Relaxed structures: Zr2NbMoN4

One point defect at a time was put into Zr2NbMoN4: Zr vacancy (site 2 of 2); Mo vacancy. The perfect cell has 32 atoms. Its lattice was held, and the atoms relaxed.

A neutral Zr vacancy (site 2 of 2) in Zr2NbMoN4 (Pmm2), 32-atom cell, relaxed in LDA:
{"group": "Fmm2", "cell": {"a": 10.927, "b": 12.014, "c": 10.424}, "sites": [["Mo", "16e", 0.2455, 0.1234, 0.4592], ["N", "8d", 0.1266, 0, 0.372], ["N", "8d", 0.1276, 0, 0.8769], ["N", "16e", 0.1258, 0.2494, 0.8781], ["N", "16e", 0.1262, 0.1251, 0.1233], ["N", "16e", 0.1275, 0.1285, 0.6276], ["Nb", "8c", 0, 0.119, 0.2925], ["Nb", "8c", 0, 0.1266, 0.7818], ["Zr", "4a", 0, 0, 0.0382], ["Zr", "8b", 0.25, 0.25, 0.2114], ["Zr", "8c", 0, 0.2456, 0.5425], ["Zr", "8d", 0.2457, 0, 0.7069]]}

A neutral Mo vacancy in Zr2NbMoN4 (Pmm2), 32-atom cell, relaxed in LDA:
{"group": "Fmm2", "cell": {"a": 10.927, "b": 12.014, "c": 10.424}, "sites": [["Mo", "4a", 0, 0, 0.5843], ["Mo", "8c", 0, 0.2486, 0.5792], ["N", "8d", 0.1224, 0, 0.7495], ["N", "8d", 0.1326, 0, 0.2643], ["N", "16e", 0.1233, 0.2498, 0.2464], ["N", "16e", 0.1243, 0.1232, 0.5019], ["N", "16e", 0.1271, 0.1344, 0.997], ["Nb", "8b", 0.25, 0.25, 0.4136], ["Nb", "8d", 0.2414, 0, 0.9196], ["Zr", "8c", 0, 0.1217, 0.3326], ["Zr", "8c", 0, 0.1275, 0.8357], ["Zr", "16e", 0.2463, 0.1235, 0.1657]]}
